Crystal record: Ni4GeAs8 (I41/a)

The starting structure is that of Cu4SiP8 (I41/a), with Cu replaced by Ni, P replaced by As, and Si replaced by Ge.

Method
VASP relaxed the atoms and the lattice in PBE, with PBE PAW potentials (Ni_pv, Ge_d, As), a 520 eV cutoff, Gaussian smearing of 0.1 eV and 5×5×5 k-points along the computed cell's own vectors. The spins are collinear and spin–orbit coupling is left out, so no moment has an orbital part. An atom's moment is the part within a sphere round it, so the atoms' moments needn't add up to the cell's.

Computing times, on virtual CPUs of a shared server
Method | k-points | Work | Runs | Total CPU time
PBE (VASP) | 5×5×5 | 1 cell of 26 atoms, relaxed | 14 | 24 h
A total includes any relaxation, mostly from another method's geometry, and further runs for band edges, spin states, other properties or references, whose cells and meshes can differ.

The atoms moved far, or the cell changed much in shape, as it relaxed. So its bonds may not be those of the starting structure. The PBE formation energy is against the pure elements, each relaxed by the same method, and has no fitted corrections. In a test on known compounds, such values lay typically 0.05 eV per atom from measured enthalpies, and over 0.18 in one case of ten. It doesn't show whether the crystal is stable against other compounds.

Structure
The crystal is tetragonal (I41/a). Its 26-atom cell in extended XYZ format, in Å:
26
Lattice="-5.8237 5.8237 3.3458 5.8237 -5.8237 3.3458 5.8237 5.8237 -3.3458" pbc="T T T"
Ni 5.403 -1.969 1.691
Ni 3.855 6.244 0.018
Ni 1.969 -0.421 3.364
Ni 6.244 1.969 1.691
Ni 0.421 1.969 3.328
Ni 7.792 -0.421 1.655
Ni 3.855 0.421 1.655
Ni 5.403 3.855 -0.018
Ge 0 0 0
Ge 0 5.824 1.673
As 4.712 1.606 -0.179
As 4.217 4.712 -1.852
As 4.217 -1.112 3.524
As -1.112 1.606 5.197
As 6.935 4.217 1.852
As 1.606 6.935 0.179
As 1.606 1.112 1.494
As 1.112 4.217 3.167
As -2.506 4.23 3.75
As -1.593 2.506 2.077
As 7.417 3.318 -1.269
As 8.33 1.593 0.404
As 2.506 1.593 4.614
As 1.593 3.318 -0.404
As 4.23 2.506 2.942
As 3.318 4.23 1.269

Spin moments in μB, in the same order of atoms:
PBE: 0.00 0.00 0.00 0.00 0.00 0.00 0.00 0.00 0.00 0.00 0.00 0.00 0.00 0.00 0.00 0.00 0.00 0.00 0.00 0.00 0.00 0.00 0.00 0.00 0.00 0.00

Results
Net spin moment of the 26-atom cell: PBE gives 0.00 μB
Formation energy: PBE gives −0.048 eV/atom
Volume: PBE gives 17.46 Å³ per atom

In PBE the state given has no atom with a moment of 0.1 μB or more, and no gap or one of under 0.1 eV. Its spins started with sizes of 1.5 μB on Ni. The crystal was first relaxed from a start with parallel spins, and two other patterns of signs were then tried at that geometry. Both ended with much the same moments as the first. An order that wasn't tried may lie lower. The relaxation kept the symmetry of the atoms and their starting spins. Any distortions of under 0.02 Å were then averaged out.